Hexagonal Fe3SiTe2 from first principles

Fe3SiTe2 was built from Fe3GeTe2 (P63/mmc) by replacing Ge by Si.

How was it computed?
The geometry is from rVV10 (our DFT code, 420 eV cutoff) under symmetry constraints. Single-point runs followed with the hybrid HSE06 (our DFT code). Values from r2SCAN+rVV10 (our DFT code) follow a separate relaxation.

Computing times, on virtual CPUs of a shared AMD EPYC server
Method | k-points | One run
rVV10 (our DFT code) | 9×9×2 | 83 s on 1 CPU
r2SCAN+rVV10 (our DFT code) | 9×9×2 | 31 s on 2 CPUs
HSE06 (our DFT code) | 9×9×2 | 50 s on 16 CPUs
HSE03 (our DFT code) | 5×5×1 | 67 s on 2 CPUs
PBEsol+DMFT (w2dynamics) | 10×10×2 | not given
One run is the wall time to compute the 12-atom cell from scratch, at fixed geometry with those k-points, plus any analysis of its bands, orbitals and charges, which differs between methods. DMFT's k-points and times are for primitive cells, which can have fewer atoms, and one run covers its bands and all the iterations of its loop.

HSE06 tends to make a metal's bands too wide and its moments too large, so a GGA is often nearer to measurement. Bulk Fe3SiTe2 was computed with parallel spins. At its relaxed geometry under rVV10, the lower of two antiparallel starts ends within 15 meV per magnetic atom, so the true order is left open. The geometry comes from the rVV10 functional, which tends to make lattice constants too large, by up to about 3%.

Where are the atoms?
data_Fe3SiTe2
_symmetry_space_group_name_H-M 'P63/mmc'
_symmetry_Int_Tables_number 194
_cell_length_a 3.968
_cell_length_b 3.968
_cell_length_c 16.79
_cell_angle_alpha 90
_cell_angle_beta 90
_cell_angle_gamma 120
loop_
_atom_site_label
_atom_site_fract_x
_atom_site_fract_y
_atom_site_fract_z
Fe1 0.3333 0.6667 0.25
Fe2 0 0 0.1772
Si1 0.6667 0.3333 0.25
Te1 0.3333 0.6667 0.0932

What does the calculation predict?
Method | Formation energy (eV/atom) | Spin moment per atom (μB) | Volume per atom (Å³) | Bulk modulus (GPa)
rVV10 | −0.128 | 0.97 | 19.08 | 49
HSE06 | n/a | 1.30 | n/a | n/a
r2SCAN+rVV10 | −0.145 | 1.14 | 18.83 | 55

It has no band gap in rVV10, and the states at the Fermi level are mainly Fe d. It has none in HSE06 either. OFR2 in the program VASP has no result, as it failed a test of convergence. Dynamical mean-field theory (PBEsol+DMFT in w2dynamics; U = 6.6 eV and J = 0.82 eV on Fe d; a static U of 2 eV on Te p) describes the paramagnet at 600 K. Such results depend on U and J, and some true Mott insulators stay metals. The paramagnet is a metal whose quasiparticles are damped, so its mass enhancement is rough. It has a mass enhancement of 3.0 and unscreened d moments of up to 1.7 μB.

What is known of its stability?
At 0 K, rVV10 finds no imaginary vibration at the zone centre.